Co4Cu3Pd (P-6m2)

This crystal was derived from CoNi (P-6m2; itself made from Co by substitution) by replacing 25% of the Ni by Pd in an ordered pattern, then replacing Ni by Cu.

How was it computed?
We optimised the atoms and lattice with plane-wave PBEsol in VASP, keeping the symmetry. We then ran rSCAN (VASP) on the result. For comparison we relaxed it with the machine-learned potential MACE-MPA-0.

Computing times, on virtual CPUs of a shared AMD EPYC server
Method | k-points | One run
PBEsol (VASP) | 9×9×9 | not given
rSCAN (VASP) | 9×9×9 | not given
OFR2 (VASP) | 9×9×9 | not given
MACE-MPA-0 | n/a | under 1 s on 1 CPU
PBEsol+DMFT (w2dynamics) | 12×12×12 | 9.6 min on 16 CPUs
One run is the wall time to compute the 8-atom cell from scratch, at fixed geometry with those k-points, plus any analysis of its bands, orbitals and charges, which differs between methods. DMFT's k-points and times are for primitive cells, which can have fewer atoms, and one run covers its bands and all the iterations of its loop.

The density of states is a broadened average over interpolated bands, and can be 20% or more from the value at the Fermi level itself. Bulk Co4Cu3Pd was computed with parallel spins. At its relaxed geometry under PBEsol, the lower of two antiparallel starts ends about 45 meV per magnetic atom higher, and no other order was tried.

What does the calculation predict?
Property | PBEsol | MACE-MPA-0 | rSCAN
Formation energy (eV/atom) | 0.142 | 0.135 | n/a
Spin moment per atom (μB) | 0.88 | n/a | 0.93
Volume per atom (Å³) | 11.39 | 11.96 | n/a
Bulk modulus (GPa) | n/a | 165 | n/a
Density of states at E_F (states/eV per atom) | 1.11 | n/a | 0.72

It has no band gap in PBEsol, and the states at the Fermi level are mainly Co d. Dynamical mean-field theory (PBEsol+DMFT in w2dynamics; U = 7.3 eV and J = 0.88 eV on Co d; U = 5.1 eV and J = 0.7 eV on Pd d) describes the paramagnet at 600 K. Such results depend on U and J. The paramagnet is a metal whose quasiparticles are damped, so its mass enhancement is rough. It has a mass enhancement of 3.1 and unscreened d moments of up to 1.2 μB.

What is known of its stability?
At 0 K, MACE-MPA-0 finds no imaginary vibration in a supercell of 64 atoms. In PBEsol it is unstable against its elements.

Where are the atoms?
The crystal is hexagonal (P-6m2). Its primitive cell in extended XYZ format, in Å:
8
Lattice="0 0 4.1966 5.0079 0 0 -2.5039 4.3369 0" pbc="T T T"
Co 0 1.48 2.098
Co -1.222 3.597 2.098
Co 2.504 1.446 2.098
Co 1.222 3.597 2.098
Pd 0 0 0
Cu 3.753 2.167 0
Cu 2.504 0.003 0
Cu 1.255 2.167 0